Relaxed structures: PdNi2

In PdNi2, every Ni atom was replaced by Fe, Co or Pt. Each began in the structure of PdNi2, and the atoms and the lattice relaxed within its symmetry.

PdNi2 (P-3m1), spin-polarized, relaxed in r2SCAN (VASP):
{"group": "P-3m1", "cell": {"a": 2.622, "c": 6.184}, "sites": [["Ni", "2d", "1/3", "2/3", 0.8478], ["Pd", "1b", 0, 0, 0.5]]}

PdFe2 (P-3m1), spin-polarized, unstable to distortion according to a learned potential, relaxed in PBEsol (VASP):
{"group": "P-3m1", "cell": {"a": 2.629, "c": 6.378}, "sites": [["Fe", "2d", "1/3", "2/3", 0.8384], ["Pd", "1b", 0, 0, 0.5]]}

PdPt2 (P-3m1), relaxed in WC (GPAW):
{"group": "P-3m1", "cell": {"a": 2.765, "c": 6.798}, "sites": [["Pd", "1b", 0, 0, 0.5], ["Pt", "2d", "1/3", "2/3", 0.8311]]}

PdPt2 (P-3m1), relaxed in r2SCAN (VASP):
{"group": "P-3m1", "cell": {"a": 2.771, "c": 6.846}, "sites": [["Pd", "1b", 0, 0, 0.5], ["Pt", "2d", "1/3", "2/3", 0.8309]]}
